Relaxed structures: CaTiCd4Sb4

A uniaxial stress strained CaTiCd4Sb4 along [010]. Positive strain is tensile. Indices refer to the conventional cell of the ordered crystal (P2/m). The atoms and the rest of the lattice relaxed, so that the only stress is the imposed one.

CaTiCd4Sb4 (P2/m), -2.4% uniaxial strain along [010], spin-polarized, relaxed in PBEsol (VASP):
{"group": "P2/m", "cell": {"a": 7.266, "b": 4.606, "c": 7.719, "beta": 90.78}, "sites": [["Ca", "1a", 0, 0, 0], ["Cd", "2m", 0.4126, 0, 0.6855], ["Cd", "2n", 0.3352, 0.5, 0.1782], ["Sb", "2m", 0.1922, 0, 0.369], ["Sb", "2n", 0.2387, 0.5, 0.8165], ["Ti", "1f", 0, 0.5, 0.5]]}

CaTiCd4Sb4 (P2/m), -1.2% uniaxial strain along [010], spin-polarized, relaxed in PBEsol (VASP):
{"group": "P2/m", "cell": {"a": 7.23, "b": 4.663, "c": 7.673, "beta": 90.68}, "sites": [["Ca", "1a", 0, 0, 0], ["Cd", "2m", 0.413, 0, 0.6899], ["Cd", "2n", 0.3326, 0.5, 0.1819], ["Sb", "2m", 0.1916, 0, 0.3712], ["Sb", "2n", 0.2396, 0.5, 0.8172], ["Ti", "1f", 0, 0.5, 0.5]]}

CaTiCd4Sb4 (P2/m), +1.2% uniaxial strain along [010], spin-polarized, relaxed in PBEsol (VASP):
{"group": "P2/m", "cell": {"a": 7.161, "b": 4.776, "c": 7.591, "beta": 90.6}, "sites": [["Ca", "1a", 0, 0, 0], ["Cd", "2m", 0.4136, 0, 0.6988], ["Cd", "2n", 0.3282, 0.5, 0.1886], ["Sb", "2m", 0.1912, 0, 0.3753], ["Sb", "2n", 0.241, 0.5, 0.8184], ["Ti", "1f", 0, 0.5, 0.5]]}

CaTiCd4Sb4 (P2/m), +2.4% uniaxial strain along [010], spin-polarized, relaxed in PBEsol (VASP):
{"group": "P2/m", "cell": {"a": 7.128, "b": 4.833, "c": 7.554, "beta": 90.58}, "sites": [["Ca", "1a", 0, 0, 0], ["Cd", "2m", 0.4138, 0, 0.703], ["Cd", "2n", 0.3262, 0.5, 0.1916], ["Sb", "2m", 0.1912, 0, 0.3771], ["Sb", "2n", 0.2418, 0.5, 0.8187], ["Ti", "1f", 0, 0.5, 0.5]]}

CaTiCd4Sb4 (P2/m), +2.4% uniaxial strain along [010], other dimensions held, spin-polarized, relaxed in PBEsol (VASP):
{"group": "P2/m", "cell": {"a": 7.195, "b": 4.833, "c": 7.631, "beta": 90.63}, "sites": [["Ca", "1a", 0, 0, 0], ["Cd", "2m", 0.4136, 0, 0.699], ["Cd", "2n", 0.3264, 0.5, 0.1889], ["Sb", "2m", 0.1915, 0, 0.3755], ["Sb", "2n", 0.2431, 0.5, 0.8177], ["Ti", "1f", 0, 0.5, 0.5]]}
